Relaxed structures: Sr2In2O5

A uniaxial stress strained Sr2In2O5 along [010]. Positive strain is tensile. The atoms and the rest of the lattice relaxed, so that the only stress is the imposed one.

Sr2In2O5 (Ima2), relaxed in HSE06 (VASP):
{"group": "Ima2", "cell": {"a": 15.852, "b": 6.073, "c": 5.846}, "sites": [["In", "4a", 0, 0, 0.5085], ["In", "4b", 0.25, 0.0641, 0.4668], ["O", "4b", 0.25, 0.1189, 0.1105], ["O", "8c", 0.016, 0.2443, 0.255], ["O", "8c", 0.1389, 0.5778, 0.0515], ["Sr", "8c", 0.107, 0.5263, 0.4941]]}

Sr2In2O5 (Ima2), -0.5% uniaxial strain along [010], relaxed in HSE06 (VASP):
{"group": "Ima2", "cell": {"a": 15.887, "b": 6.042, "c": 5.852}, "sites": [["In", "4a", 0, 0, 0.5086], ["In", "4b", 0.25, 0.0632, 0.4666], ["O", "4b", 0.25, 0.1183, 0.1107], ["O", "8c", 0.016, 0.2444, 0.2551], ["O", "8c", 0.1388, 0.5774, 0.0516], ["Sr", "8c", 0.107, 0.5253, 0.4939]]}

Sr2In2O5 (Ima2), -0.5% uniaxial strain along [010], relaxed in PBEsol (Quantum ESPRESSO):
{"group": "Ima2", "cell": {"a": 15.745, "b": 6.021, "c": 5.824}, "sites": [["In", "4a", 0, 0, 0.5073], ["In", "4b", 0.25, 0.0625, 0.4674], ["O", "4b", 0.25, 0.1162, 0.1094], ["O", "8c", 0.0173, 0.243, 0.2524], ["O", "8c", 0.1387, 0.5811, 0.0565], ["Sr", "8c", 0.1072, 0.5244, 0.4926]]}

Sr2In2O5 (Ima2), -0.5% uniaxial strain along [010], relaxed in r2SCAN (VASP):
{"group": "Ima2", "cell": {"a": 15.927, "b": 6.049, "c": 5.853}, "sites": [["In", "4a", 0, 0, 0.5085], ["In", "4b", 0.25, 0.0624, 0.4669], ["O", "4b", 0.25, 0.1171, 0.1094], ["O", "8c", 0.0161, 0.2442, 0.2546], ["O", "8c", 0.1384, 0.5775, 0.0517], ["Sr", "8c", 0.1071, 0.524, 0.4948]]}

Sr2In2O5 (Ima2), -1% uniaxial strain along [010], relaxed in HSE06 (VASP):
{"group": "Ima2", "cell": {"a": 15.924, "b": 6.012, "c": 5.858}, "sites": [["In", "4a", 0, 0, 0.5086], ["In", "4b", 0.25, 0.0623, 0.4664], ["O", "4b", 0.25, 0.1177, 0.1109], ["O", "8c", 0.0159, 0.2444, 0.2551], ["O", "8c", 0.1387, 0.5769, 0.0516], ["Sr", "8c", 0.107, 0.5242, 0.4938]]}

Sr2In2O5 (Ima2), -1% uniaxial strain along [010], relaxed in PBEsol (Quantum ESPRESSO):
{"group": "Ima2", "cell": {"a": 15.782, "b": 5.991, "c": 5.83}, "sites": [["In", "4a", 0, 0, 0.4927], ["In", "4b", 0.25, 0.5615, 0.0328], ["O", "4b", 0.25, 0.6157, 0.3904], ["O", "8c", 0.0172, 0.7431, 0.2475], ["O", "8c", 0.1386, 0.0806, 0.4434], ["Sr", "8c", 0.1072, 0.0234, 0.0075]]}

Sr2In2O5 (Ima2), -1% uniaxial strain along [010], relaxed in r2SCAN (VASP):
{"group": "Ima2", "cell": {"a": 15.965, "b": 6.019, "c": 5.859}, "sites": [["In", "4a", 0, 0, 0.5086], ["In", "4b", 0.25, 0.0616, 0.4666], ["O", "4b", 0.25, 0.1164, 0.1095], ["O", "8c", 0.016, 0.2442, 0.2546], ["O", "8c", 0.1384, 0.5769, 0.0518], ["Sr", "8c", 0.1071, 0.523, 0.4947]]}

Sr2In2O5 (Ima2), -1.5% uniaxial strain along [010], relaxed in HSE06 (VASP):
{"group": "Ima2", "cell": {"a": 15.96, "b": 5.982, "c": 5.864}, "sites": [["In", "4a", 0, 0, 0.5087], ["In", "4b", 0.25, 0.0614, 0.4661], ["O", "4b", 0.25, 0.117, 0.1111], ["O", "8c", 0.0159, 0.2445, 0.2551], ["O", "8c", 0.1387, 0.5764, 0.0517], ["Sr", "8c", 0.1071, 0.5232, 0.4937]]}

Sr2In2O5 (Ima2), -1.5% uniaxial strain along [010], relaxed in PBEsol (Quantum ESPRESSO):
{"group": "Ima2", "cell": {"a": 15.821, "b": 5.961, "c": 5.837}, "sites": [["In", "4a", 0, 0, 0.5074], ["In", "4b", 0.25, 0.0606, 0.4669], ["O", "4b", 0.25, 0.115, 0.1097], ["O", "8c", 0.0171, 0.2432, 0.2525], ["O", "8c", 0.1385, 0.58, 0.0566], ["Sr", "8c", 0.1073, 0.5224, 0.4923]]}

Sr2In2O5 (Ima2), -1.5% uniaxial strain along [010], relaxed in r2SCAN (VASP):
{"group": "Ima2", "cell": {"a": 16.007, "b": 5.988, "c": 5.865}, "sites": [["In", "4a", 0, 0, 0.5087], ["In", "4b", 0.25, 0.0606, 0.4664], ["O", "4b", 0.25, 0.1158, 0.1097], ["O", "8c", 0.0159, 0.2443, 0.2547], ["O", "8c", 0.1383, 0.5762, 0.0516], ["Sr", "8c", 0.1071, 0.5219, 0.4948]]}

Sr2In2O5 (Ima2), -1.5% uniaxial strain along [010], other dimensions held, relaxed in HSE06 (VASP):
{"group": "Ima2", "cell": {"a": 15.851, "b": 5.982, "c": 5.846}, "sites": [["In", "4a", 0, 0, 0.5085], ["In", "4b", 0.25, 0.0615, 0.466], ["O", "4b", 0.25, 0.1173, 0.1106], ["O", "8c", 0.0165, 0.244, 0.2546], ["O", "8c", 0.1387, 0.5778, 0.0528], ["Sr", "8c", 0.1071, 0.5233, 0.4935]]}

Sr2In2O5 (Ima2), -1.5% uniaxial strain along [010], other dimensions held, relaxed in PBEsol (Quantum ESPRESSO):
{"group": "Ima2", "cell": {"a": 15.709, "b": 5.961, "c": 5.817}, "sites": [["In", "4a", 0, 0, 0.5072], ["In", "4b", 0.25, 0.0608, 0.4667], ["O", "4b", 0.25, 0.1153, 0.1091], ["O", "8c", 0.0177, 0.2428, 0.2521], ["O", "8c", 0.1386, 0.5814, 0.0577], ["Sr", "8c", 0.1073, 0.5226, 0.4922]]}

Sr2In2O5 (Ima2), -1.5% uniaxial strain along [010], other dimensions held, relaxed in r2SCAN (VASP):
{"group": "Ima2", "cell": {"a": 15.893, "b": 5.988, "c": 5.846}, "sites": [["In", "4a", 0, 0, 0.4916], ["In", "4b", 0.25, 0.5608, 0.0338], ["O", "4b", 0.25, 0.616, 0.3908], ["O", "8c", 0.0165, 0.7439, 0.2458], ["O", "8c", 0.1383, 0.0777, 0.447], ["Sr", "8c", 0.1071, 0.0222, 0.0056]]}
